Relaxed structures: Hf3ZrO8

In Hf3ZrO8, every O atom was replaced by S or Se. Each began in the structure of Hf3ZrO8, and the atoms and the lattice relaxed within its symmetry.

Hf3ZrS8 (C2/m), relaxed in LDA (VASP):
{"group": "C2/m", "cell": {"a": 12.417, "b": 7.203, "c": 5.611, "beta": 90.01}, "sites": [["Hf", "2a", 0, 0, 0], ["Hf", "4f", 0.25, 0.25, 0.5], ["S", "4i", 0.1714, 0, 0.7512], ["S", "4i", 0.1728, 0.5, 0.75], ["S", "8j", 0.0788, 0.2478, 0.2525], ["Zr", "2b", 0, 0.5, 0]]}

Hf3ZrSe8 (C2/m), relaxed in LDA (VASP):
{"group": "C2/m", "cell": {"a": 13.142, "b": 7.413, "c": 5.838, "beta": 90.01}, "sites": [["Hf", "2a", 0, 0, 0], ["Hf", "4f", 0.25, 0.25, 0.5], ["Se", "4i", 0.1729, 0, 0.2393], ["Se", "4i", 0.1743, 0.5, 0.2401], ["Se", "8j", 0.0774, 0.2481, 0.7381], ["Zr", "2b", 0, 0.5, 0]]}
